MgCoFe2B (P4/mmm)

This crystal was built from MgCoNi2B (P4/mmm) by replacing Ni by Fe.

Method
r2SCAN: meta-GGA DFT (our DFT code), gave the structure
PBEsol: plane-wave DFT (our DFT code), relaxed for itself
PET-OMat-S: machine-learned potential, relaxed for itself

Computing times, on virtual CPUs of a shared Intel Xeon server
Method | k-points | One run
r2SCAN (our DFT code) | 10×10×10 | 89 s on 2 CPUs
PBEsol (our DFT code) | 10×10×10 | 84 s on 1 CPU
MGGAC (VASP) | 10×10×10 | not given
r2SCAN+SOC (VASP) | 10×10×10 | not given
SCAN (VASP) | 10×10×10 | not given
PET-OMat-S | n/a | under 1 s on 1 CPU
PBEsol+DMFT (w2dynamics) | 14×14×14 | not given
One run is the wall time to compute the 5-atom cell from scratch, at fixed geometry with those k-points, plus any analysis of its bands, orbitals and charges, which differs between methods. DMFT's k-points and times are for primitive cells, which can have fewer atoms, and one run covers its bands and all the iterations of its loop.

r2SCAN tends to overstate a metal's moments. The density of states is a broadened average over interpolated bands, and can be 20% or more from the value at the Fermi level itself. Bulk MgCoFe2B was computed with parallel spins. At its relaxed geometry under PBEsol, the lower of two antiparallel starts ends about 65 meV per magnetic atom higher, and no other order was tried. That test may not hold for r2SCAN, which finds much larger moments.

Properties
Property | Method and value
Formation energy (eV/atom) | r2SCAN gives 0.116, PBEsol gives −0.003, PET-OMat-S gives −0.010
Spin moment per atom (μB) | r2SCAN gives 1.17, PBEsol gives 0.81
Volume per atom (Å³) | r2SCAN gives 11.97, PBEsol gives 11.27, PET-OMat-S gives 11.70
Density of states at E_F (states/eV per atom) | r2SCAN gives 0.92, PBEsol gives 0.76
Highest phonon at Γ (cm⁻¹) | PBEsol gives 728, PET-OMat-S gives 688

It has no band gap in r2SCAN, and the states at the Fermi level are mainly Fe d and Co d. Dynamical mean-field theory (PBEsol+DMFT in w2dynamics; U = 7.3 eV and J = 0.88 eV on Co d; U = 6.6 eV and J = 0.82 eV on Fe d) describes the paramagnet at 600 K. Such results depend on U and J. The paramagnet is a metal whose quasiparticles are damped, so its mass enhancement is rough. It has a mass enhancement of 3.9 and unscreened d moments of up to 1.6 μB.

Stability
At 0 K, r2SCAN finds it unstable against strain, though PBEsol finds no imaginary vibration at the zone centre. In r2SCAN it is unstable against its elements.

Structure
data_MgCoFe2B
_symmetry_space_group_name_H-M 'P4/mmm'
_symmetry_Int_Tables_number 123
_cell_length_a 3.932
_cell_length_b 3.932
_cell_length_c 3.872
_cell_angle_alpha 90
_cell_angle_beta 90
_cell_angle_gamma 90
loop_
_atom_site_label
_atom_site_fract_x
_atom_site_fract_y
_atom_site_fract_z
B1 0.5 0.5 0.5
Mg1 0 0 0
Co1 0.5 0.5 0
Fe1 0 0.5 0.5